Crystal record: Ga3BAs2Sb2 (Pmm2)

This crystal was derived from Ga3AlP2Sb2 (Pmm2; itself made from GaSb by substitution) by replacing P by As, then replacing Al by B.

The geometry is from r2SCAN (our DFT code, 500 eV cutoff) under symmetry constraints. Single-point runs followed with the hybrid HSE06 (VASP). Values from PBEsol (VASP) follow a separate relaxation.

Computing times, on virtual CPUs of a shared AMD EPYC server
Method | k-points | One run
r2SCAN (our DFT code) | 6×6×2 | 50 s on 1 CPU
r2SCAN (VASP) | 6×6×2 | not given
PBEsol (VASP) | 6×6×2 | not given
HSE06 (VASP) | 3×3×1 | not given
One run is the wall time to compute the 8-atom cell from scratch, at fixed geometry with those k-points, plus any analysis of its bands, orbitals and charges, which differs between methods.

Spin-orbit coupling is left out of the properties listed below, though the crystal holds Sb.

{"space_group": "Pmm2 (No. 25)", "abc_angstrom": [4.003, 4.005, 11.522], "angles": [90, 90, 90], "sites": [["B", "1a", 0, 0, 0.9944], ["As", "1c", 0.5, 0, 0.3669], ["As", "1c", 0.5, 0, 0.897], ["Ga", "1d", 0.5, 0.5, 0.2445], ["Ga", "1a", 0, 0, 0.4904], ["Ga", "1d", 0.5, 0.5, 0.7735], ["Sb", "1b", 0, 0.5, 0.1015], ["Sb", "1b", 0, 0.5, 0.6318]]}

Property | Method and value
Band gap (eV) | r2SCAN gives 0.00, HSE06 gives 0.29, PBEsol gives 0.00
Formation energy (eV/atom) | r2SCAN gives −0.066, PBEsol gives 0.036
Volume per atom (Å³) | r2SCAN gives 23.09, PBEsol gives 22.89
Bulk modulus (GPa) | PBEsol gives 68

It has no band gap in r2SCAN. mBEEF in the program VASP has no result, as its relaxation didn't settle in 14 steps.

At 0 K, r2SCAN finds no imaginary vibration at the zone centre.